Relaxed structures: CrNbCN

In CrNbCN, one Nb atom in 7 was replaced by Mo or Sn. All runs used one cell of 28 atoms, in which the atoms and the lattice relaxed.

CrNbCN (R3m), spin-polarized, relaxed in r2SCAN:
{"group": "R3m", "cell": {"a": 3.088, "c": 14.626}, "sites": [["C", "3a", 0, 0, 0.5067], ["Cr", "3a", 0, 0, 0.2423], ["N", "3a", 0, 0, 0.9988], ["Nb", "3a", 0, 0, 0.7523]]}

CrNbCN (R3m), spin-polarized, relaxed in r2SCAN+rVV10:
{"group": "R3m", "cell": {"a": 3.083, "c": 14.581}, "sites": [["C", "3a", 0, 0, 0.5068], ["Cr", "3a", 0, 0, 0.2425], ["N", "3a", 0, 0, 0.9985], ["Nb", "3a", 0, 0, 0.7522]]}

Mo substituting for Nb in CrNbCN (R3m), 1 in 7, spin-polarized, relaxed in r2SCAN (doubtful):
{"group": "R3", "cell": {"a": 8.152, "c": 14.605}, "sites": [["C", "3a", 0, 0, 0.7915], ["C", "9b", 0.0477, 0.2382, 0.4585], ["C", "9b", 0.1426, 0.7148, 0.7936], ["Cr", "3a", 0, 0, 0.5275], ["Cr", "9b", 0.0487, 0.2362, 0.1927], ["Cr", "9b", 0.1447, 0.7157, 0.5289], ["Mo", "3a", 0, 0, 0.0447], ["N", "3a", 0, 0, 0.2843], ["N", "9b", 0.0463, 0.2341, 0.9515], ["N", "9b", 0.145, 0.7164, 0.2842], ["Nb", "9b", 0.0482, 0.2404, 0.704], ["Nb", "9b", 0.1426, 0.7162, 0.0373]]}

Mo substituting for Nb in CrNbCN (R3m), 1 in 7, spin-polarized, relaxed in PBEsol:
{"group": "R3", "cell": {"a": 8.073, "c": 14.392}, "sites": [["C", "3a", 0, 0, 0.2062], ["C", "9b", 0.0488, 0.809, 0.8703], ["C", "9b", 0.1419, 0.4285, 0.2057], ["Cr", "3a", 0, 0, 0.4752], ["Cr", "9b", 0.0507, 0.8128, 0.1407], ["Cr", "9b", 0.1473, 0.4307, 0.4764], ["Mo", "3a", 0, 0, 0.9541], ["N", "3a", 0, 0, 0.7163], ["N", "9b", 0.05, 0.8119, 0.3832], ["N", "9b", 0.1483, 0.4359, 0.7148], ["Nb", "9b", 0.0492, 0.8092, 0.6293], ["Nb", "9b", 0.1417, 0.4259, 0.9624]]}

Mo substituting for Nb in CrNbCN (R3m), 1 in 7, spin-polarized, relaxed in r2SCAN+rVV10 (doubtful):
{"group": "R3", "cell": {"a": 8.138, "c": 14.562}, "sites": [["C", "3a", 0, 0, 0.2085], ["C", "9b", 0.0481, 0.8092, 0.8731], ["C", "9b", 0.1427, 0.4284, 0.2081], ["Cr", "3a", 0, 0, 0.4724], ["Cr", "9b", 0.0491, 0.8115, 0.1376], ["Cr", "9b", 0.146, 0.4307, 0.4737], ["Mo", "3a", 0, 0, 0.9554], ["N", "3a", 0, 0, 0.716], ["N", "9b", 0.0498, 0.8117, 0.3827], ["N", "9b", 0.1457, 0.4327, 0.7153], ["Nb", "9b", 0.0495, 0.8092, 0.6294], ["Nb", "9b", 0.1413, 0.4262, 0.9627]]}

Sn substituting for Nb in CrNbCN (R3m), 1 in 7, spin-polarized, relaxed in r2SCAN:
{"group": "R3", "cell": {"a": 8.203, "c": 14.719}, "sites": [["C", "3a", 0, 0, 0.2056], ["C", "9b", 0.0479, 0.8086, 0.8759], ["C", "9b", 0.1428, 0.4284, 0.2076], ["Cr", "3a", 0, 0, 0.4721], ["Cr", "9b", 0.0496, 0.8095, 0.1384], ["Cr", "9b", 0.1399, 0.4244, 0.4697], ["N", "3a", 0, 0, 0.7172], ["N", "9b", 0.0465, 0.8087, 0.3824], ["N", "9b", 0.1424, 0.4268, 0.716], ["Nb", "9b", 0.0449, 0.8124, 0.6286], ["Nb", "9b", 0.1473, 0.4342, 0.9612], ["Sn", "3a", 0, 0, 0.966]]}

Sn substituting for Nb in CrNbCN (R3m), 1 in 7, spin-polarized, relaxed in PBEsol:
{"group": "R3", "cell": {"a": 8.121, "c": 14.499}, "sites": [["C", "3a", 0, 0, 0.7973], ["C", "9b", 0.0475, 0.2382, 0.4616], ["C", "9b", 0.1425, 0.7147, 0.7938], ["Cr", "3a", 0, 0, 0.5245], ["Cr", "9b", 0.0491, 0.2438, 0.1973], ["Cr", "9b", 0.1425, 0.7166, 0.5244], ["N", "3a", 0, 0, 0.2814], ["N", "9b", 0.0496, 0.2413, 0.9498], ["N", "9b", 0.1405, 0.7115, 0.2833], ["Nb", "9b", 0.0446, 0.2318, 0.7055], ["Nb", "9b", 0.1459, 0.7118, 0.0386], ["Sn", "3a", 0, 0, 0.0338]]}

Sn substituting for Nb in CrNbCN (R3m), 1 in 7, spin-polarized, relaxed in r2SCAN+rVV10:
{"group": "R3", "cell": {"a": 8.189, "c": 14.673}, "sites": [["C", "3a", 0, 0, 0.9198], ["C", "9b", 0.0479, 0.8085, 0.59], ["C", "9b", 0.1428, 0.4284, 0.9218], ["Cr", "3a", 0, 0, 0.1862], ["Cr", "9b", 0.0496, 0.8096, 0.8525], ["Cr", "9b", 0.1399, 0.4244, 0.1837], ["N", "3a", 0, 0, 0.4319], ["N", "9b", 0.0465, 0.8086, 0.097], ["N", "9b", 0.1425, 0.427, 0.4305], ["Nb", "9b", 0.045, 0.8124, 0.343], ["Nb", "9b", 0.1472, 0.4341, 0.6755], ["Sn", "3a", 0, 0, 0.68]]}
